Relaxed structures: GeC

In GeC, one Ge atom in 16 (3-fold site) was replaced by Si, Ga or Sn. All runs used one cell of 32 atoms, in which the atoms and the lattice relaxed.

Si substituting for Ge (3-fold site) in GeC (P-6m2), 1 in 16, relaxed in r2SCAN:
{"group": "P3m1", "cell": {"a": 6.419, "c": 10.791}, "sites": [["C", "1b", "1/3", "2/3", 0.1773], ["C", "1b", "1/3", "2/3", 0.8227], ["C", "1c", "2/3", "1/3", 0.4241], ["C", "1c", "2/3", "1/3", 0.574], ["C", "3d", 0.1667, 0.3333, 0.4255], ["C", "3d", 0.1667, 0.3333, 0.5745], ["C", "3d", 0.3246, 0.1623, 0.1754], ["C", "3d", 0.3323, 0.1662, 0.8234], ["Ge", "1a", 0, 0, 0.8906], ["Ge", "1b", "1/3", "2/3", 0.3596], ["Ge", "1b", "1/3", "2/3", 0.6405], ["Ge", "3d", 0.001, 0.5005, 0.1136], ["Ge", "3d", 0.3324, 0.1662, 0.359], ["Ge", "3d", 0.3329, 0.1664, 0.6408], ["Ge", "3d", 0.5001, 0.0003, 0.8852], ["Si", "1a", 0, 0, 0.1191]]}

Si substituting for Ge (3-fold site) in GeC (P-6m2), 1 in 16, relaxed in PBEsol:
{"group": "P3m1", "cell": {"a": 6.411, "c": 10.782}, "sites": [["C", "1b", "1/3", "2/3", 0.1774], ["C", "1b", "1/3", "2/3", 0.8227], ["C", "1c", "2/3", "1/3", 0.4249], ["C", "1c", "2/3", "1/3", 0.5734], ["C", "3d", 0.1667, 0.3333, 0.5739], ["C", "3d", "1/6", 0.3333, 0.4261], ["C", "3d", 0.3248, 0.1624, 0.1755], ["C", "3d", 0.3322, 0.1661, 0.8232], ["Ge", "1a", 0, 0, 0.8906], ["Ge", "1b", "1/3", "2/3", 0.3596], ["Ge", "1b", "1/3", "2/3", 0.6404], ["Ge", "3d", 0.0009, 0.5005, 0.1136], ["Ge", "3d", 0.3324, 0.1662, 0.3591], ["Ge", "3d", 0.3329, 0.1664, 0.6407], ["Ge", "3d", 0.5001, 0.0003, 0.8852], ["Si", "1a", 0, 0, 0.1191]]}

Ga substituting for Ge (3-fold site) in GeC (P-6m2), 1 in 16, relaxed in r2SCAN:
{"group": "P3m1", "cell": {"a": 6.434, "c": 10.835}, "sites": [["C", "1b", "1/3", "2/3", 0.1766], ["C", "1b", "1/3", "2/3", 0.8227], ["C", "1c", "2/3", "1/3", 0.429], ["C", "1c", "2/3", "1/3", 0.5719], ["C", "3d", 0.1666, 0.3333, 0.4273], ["C", "3d", 0.1667, 0.3334, 0.5716], ["C", "3d", 0.3329, 0.1665, 0.8212], ["C", "3d", 0.3371, 0.1686, 0.1782], ["Ga", "1a", 0, 0, 0.1151], ["Ge", "1a", 0, 0, 0.8897], ["Ge", "1b", "1/3", "2/3", 0.357], ["Ge", "1b", "1/3", "2/3", 0.642], ["Ge", "3d", 0.3335, 0.1667, 0.6419], ["Ge", "3d", 0.3345, 0.1673, 0.3562], ["Ge", "3d", 0.5007, 0.0013, 0.8863], ["Ge", "3d", 0.5017, 0.0035, 0.116]]}

Ga substituting for Ge (3-fold site) in GeC (P-6m2), 1 in 16, relaxed in PBEsol:
{"group": "P3m1", "cell": {"a": 6.423, "c": 10.829}, "sites": [["C", "1b", "1/3", "2/3", 0.1765], ["C", "1b", "1/3", "2/3", 0.8226], ["C", "1c", "2/3", "1/3", 0.4295], ["C", "1c", "2/3", "1/3", 0.5715], ["C", "3d", 0.1666, 0.3333, 0.4277], ["C", "3d", 0.1667, 0.3334, 0.5711], ["C", "3d", 0.3327, 0.1664, 0.8213], ["C", "3d", 0.3369, 0.1684, 0.1781], ["Ga", "1a", 0, 0, 0.1153], ["Ge", "1a", 0, 0, 0.89], ["Ge", "1b", "1/3", "2/3", 0.357], ["Ge", "1b", "1/3", "2/3", 0.642], ["Ge", "3d", 0.3335, 0.1667, 0.6419], ["Ge", "3d", 0.3346, 0.1673, 0.3562], ["Ge", "3d", 0.5007, 0.0014, 0.8864], ["Ge", "3d", 0.5017, 0.0034, 0.1159]]}

Sn substituting for Ge (3-fold site) in GeC (P-6m2), 1 in 16, relaxed in r2SCAN:
{"group": "P3m1", "cell": {"a": 6.478, "c": 10.9}, "sites": [["C", "1b", "1/3", "2/3", 0.1777], ["C", "1b", "1/3", "2/3", 0.8228], ["C", "1c", "2/3", "1/3", 0.4283], ["C", "1c", "2/3", "1/3", 0.5748], ["C", "3d", 0.1667, 0.3335, 0.5743], ["C", "3d", 0.1667, 0.3335, 0.4258], ["C", "3d", 0.3356, 0.1678, 0.8199], ["C", "3d", 0.3484, 0.1742, 0.182], ["Ge", "1a", 0, 0, 0.8744], ["Ge", "1b", "1/3", "2/3", 0.3599], ["Ge", "1b", "1/3", "2/3", 0.6403], ["Ge", "3d", 0.3348, 0.1674, 0.6392], ["Ge", "3d", 0.3358, 0.1679, 0.3615], ["Ge", "3d", 0.5002, 0.0005, 0.885], ["Ge", "3d", 0.5013, 0.0026, 0.1167], ["Sn", "1a", 0, 0, 0.1087]]}

Sn substituting for Ge (3-fold site) in GeC (P-6m2), 1 in 16, relaxed in PBEsol:
{"group": "P3m1", "cell": {"a": 6.468, "c": 10.888}, "sites": [["C", "1b", "1/3", "2/3", 0.1777], ["C", "1b", "1/3", "2/3", 0.8228], ["C", "1c", "2/3", "1/3", 0.4288], ["C", "1c", "2/3", "1/3", 0.5742], ["C", "3d", 0.1667, 0.3335, 0.5737], ["C", "3d", 0.1667, 0.3335, 0.4265], ["C", "3d", 0.3358, 0.1679, 0.8199], ["C", "3d", 0.3483, 0.1741, 0.1821], ["Ge", "1a", 0, 0, 0.8742], ["Ge", "1b", "1/3", "2/3", 0.36], ["Ge", "1b", "1/3", "2/3", 0.6403], ["Ge", "3d", 0.3348, 0.1674, 0.6391], ["Ge", "3d", 0.3357, 0.1678, 0.3616], ["Ge", "3d", 0.5002, 0.0004, 0.8852], ["Ge", "3d", 0.5012, 0.0023, 0.1166], ["Sn", "1a", 0, 0, 0.1084]]}
